Relaxed structures: ZrZn2

One point defect at a time was put into ZrZn2: Zn vacancy; Zr vacancy; H interstitial. The perfect cell has 24 atoms. Its lattice was held, and the atoms relaxed.

A neutral Zn vacancy in ZrZn2 (Fd-3m), 24-atom cell, relaxed in PBE (VASP):
{"group": "R-3m", "cell": {"a": 10.467, "c": 12.82}, "sites": [["Zn", "9d", 0, 0.5, 0.5], ["Zn", "18f", 0, 0.251, 0], ["Zn", "18h", 0.082, 0.164, 0.6611], ["Zr", "6c", 0, 0, 0.1251], ["Zr", "18h", 0.0049, 0.5024, 0.8756]]}

A neutral Zr vacancy in ZrZn2 (Fd-3m), 24-atom cell, relaxed in PBE (VASP):
{"group": "P-43m", "cell": {"a": 7.401}, "sites": [["Zn", "4e", 0.1239, 0.1239, 0.1239], ["Zn", "12i", 0.121, 0.3724, 0.3724], ["Zr", "3d", 0, 0, 0.5], ["Zr", "4e", 0.2661, 0.2661, 0.7339]]}

A neutral H interstitial in ZrZn2 (Fd-3m), 24-atom cell, relaxed in PBE (VASP):
25
Lattice="0 0 -7.4014 0 -7.4014 0 -7.4014 0 0" pbc="T T T"
Zr -3.7 -3.697 -7.396
Zn -2.771 -6.481 -6.481
Zn -0.92 -4.629 -6.473
Zn -6.494 -2.765 -6.494
Zn -4.636 -0.923 -6.497
Zr -5.547 -5.581 -5.581
Zr -1.847 -1.851 -5.561
Zn -4.567 -2.706 -4.66
Zn -0.92 -6.473 -4.629
Zn -2.779 -4.627 -4.627
Zn -6.48 -0.936 -4.625
H -5.682 -4.23 -4.23
Zr -3.7 -7.396 -3.697
Zr -0.035 -3.684 -3.684
Zn -6.494 -6.494 -2.765
Zn -2.794 -2.771 -2.771
Zn -0.942 -0.927 -2.781
Zn -4.567 -4.66 -2.706
Zr -1.847 -5.561 -1.851
Zr -5.548 -1.834 -1.834
Zn -4.636 -6.497 -0.923
Zn -6.48 -4.625 -0.936
Zn -0.942 -2.781 -0.927
Zn -2.773 -0.924 -0.924
Zr -0.018 -0.005 -0.005
